Computed properties of SnIrPtO6 (Cm)

SnIrPtO6 was modelled from SnPt2O6 (C2/m) by replacing 50% of the Pt by Ir in an ordered pattern.

Method
r2SCAN+D3(BJ): meta-GGA DFT (VASP), gave the structure
HSE06+D3(BJ): hybrid DFT (VASP), at the r2SCAN+D3(BJ) geometry
rev-vdW-DF2: plane-wave DFT (VASP), relaxed for itself

Computing times, on virtual CPUs of a shared Intel Xeon server
Method | k-points | One run
r2SCAN+D3(BJ) (VASP) | 11×6×11 | not given
r2SCAN+D3(BJ) (GPAW) | 11×6×11 | 50 min on 8 CPUs
rev-vdW-DF2 (VASP) | 11×6×11 | not given
r2SCAN+rVV10 (VASP) | 11×6×11 | not given
TASK (VASP) | 11×6×11 | not given
HSE06+D3(BJ) (VASP) | 6×4×6 | not given
One run is the wall time to compute the 9-atom cell from scratch, at fixed geometry with those k-points, plus any analysis of its bands, orbitals and charges, which differs between methods.

r2SCAN+D3(BJ) tends to overstate a metal's moments. The density of states is a broadened average over interpolated bands, and can be 20% or more from the value at the Fermi level itself. The spins were started parallel, and another order may lie lower. A review of the runs doubts the spin moment per atom and band gap from HSE06+D3(BJ) (VASP), as a missing or small moment may come from starting with too little spin, or none.

Structure
{"space_group": "Cm (No. 8)", "abc_angstrom": [12.389, 3.169, 5.582], "angles": [90, 91.67, 90], "sites": [["O", "2a", 0.1663, 0, 0.1082], ["O", "2a", 0.8366, 0, 0.8883], ["O", "2a", 0.1723, 0, 0.5692], ["O", "2a", 0.8241, 0, 0.4399], ["O", "2a", 0.4931, 0, 0.7551], ["O", "2a", 0.5072, 0, 0.2419], ["Sn", "2a", 0.0019, 0, 0.9961], ["Ir", "2a", 0.3325, 0, 0.6641], ["Pt", "2a", 0.666, 0, 0.3371]]}

Properties
Property | r2SCAN+D3(BJ) | HSE06+D3(BJ) | rev-vdW-DF2
Formation energy (eV/atom) | −0.970 | n/a | −0.962
Spin moment per atom (μB) | 0.11 | 0.00 | 0.07
Volume per atom (Å³) | 12.17 | n/a | 12.49
Density of states within 0.4 eV of E_F (states/eV per atom) | 0.32 | n/a | 0.48

It has no band gap in r2SCAN+D3(BJ), and the states at the Fermi level are mainly Ir d and O p.

Stability
Its r2SCAN+D3(BJ) energy of mixing from SnPt2O6 and SnIr2O6 in the C2/m structure is +4 meV/atom.